Relaxed structures: BaPbS2

In BaPbS2, one S atom in 14 was replaced by As or Sb. All runs used one cell of 28 atoms, in which the atoms and the lattice relaxed.

As substituting for S in BaPbS2 (R-3m), 1 in 14, spin-polarized, relaxed in PBEsol (VASP):
{"group": "R3", "cell": {"a": 11.538, "c": 21.149}, "sites": [["As", "3a", 0, 0, 0.0282], ["Ba", "3a", 0, 0, 0.7846], ["Ba", "9b", 0.0456, 0.8088, 0.452], ["Ba", "9b", 0.1407, 0.4232, 0.7878], ["Pb", "3a", 0, 0, 0.2848], ["Pb", "9b", 0.0465, 0.8124, 0.9535], ["Pb", "9b", 0.1435, 0.4278, 0.2857], ["S", "3a", 0, 0, 0.5396], ["S", "9b", 0.0465, 0.8083, 0.6977], ["S", "9b", 0.0516, 0.8137, 0.2064], ["S", "9b", 0.1412, 0.4273, 0.0313], ["S", "9b", 0.1456, 0.4289, 0.5399]]}

Sb substituting for S in BaPbS2 (R-3m), 1 in 14, spin-polarized, relaxed in PBEsol (VASP):
{"group": "R3", "cell": {"a": 11.594, "c": 21.233}, "sites": [["Ba", "3a", 0, 0, 0.2138], ["Ba", "9b", 0.0533, 0.2516, 0.8761], ["Ba", "9b", 0.1409, 0.7092, 0.2154], ["Pb", "3a", 0, 0, 0.7152], ["Pb", "9b", 0.0459, 0.2372, 0.3812], ["Pb", "9b", 0.1344, 0.712, 0.7143], ["S", "3a", 0, 0, 0.4607], ["S", "9b", 0.0445, 0.2381, 0.6357], ["S", "9b", 0.0569, 0.2406, 0.1267], ["S", "9b", 0.142, 0.7123, 0.969], ["S", "9b", 0.1497, 0.7204, 0.4611], ["Sb", "3a", 0, 0, 0.9718]]}
